Y2Pt6B (Fm-3m)

Y2Pt6B was modelled from Sc2Ni6B (Fm-3m) by replacing Ni by Pt, then replacing Sc by Y.

The geometry is from r2SCAN (our DFT code, 500 eV cutoff) under symmetry constraints. Values from the hybrid HSE06 (our DFT code), PBEsol (our DFT code) and the machine-learned potential PET-MAD-S 1.6 follow a separate relaxation.

Computing times, on virtual CPUs of a shared AMD EPYC server
Method | k-points | One run
r2SCAN (our DFT code) | 7×7×7 | 36 s on 1 CPU
PBEsol (our DFT code) | 7×7×7 | 18 s on 1 CPU
SCAN (VASP) | 7×7×7 | not given
HSE06 (our DFT code) | 7×7×7 | 44 s on 8 CPUs
PET-MAD-S 1.6 | n/a | under 1 s on 1 CPU
One run is the wall time to compute the 9-atom cell from scratch, at fixed geometry with those k-points, plus any analysis of its bands, orbitals and charges, which differs between methods.

HSE06 tends to make a metal's bands too wide and its moments too large, so a GGA is often nearer to measurement. The density of states is a broadened average over interpolated bands, and can be 20% or more from the value at the Fermi level itself.

The crystal is cubic (Fm-3m). Its primitive cell in fractional coordinates:
a, b, c = 5.926, 5.926, 5.926 Å; α, β, γ = 60°, 60°, 60°
B 0 0 0
Y 0.25 0.25 0.25
Y 0.75 0.75 0.75
Pt 0.7433 0.2567 0.2567
Pt 0.2567 0.7433 0.7433
Pt 0.2567 0.7433 0.2567
Pt 0.7433 0.2567 0.7433
Pt 0.2567 0.2567 0.7433
Pt 0.7433 0.7433 0.2567

Method | Formation energy (eV/atom) | Volume per atom (Å³) | Density of states at E_F (states/eV per atom) | Highest phonon at Γ (cm⁻¹)
r2SCAN | −1.046 | 16.35 | 0.62 | n/a
HSE06 | −1.139 | 16.24 | 0.61 | 526
PBEsol | −0.976 | 16.00 | 0.64 | 534
PET-MAD-S 1.6 | −1.059 | 16.44 | n/a | 525

It has no band gap in r2SCAN, and the states at the Fermi level are mainly Pt d and Pt s. It has none in HSE06 either.

At 0 K, r2SCAN finds it unstable against strain.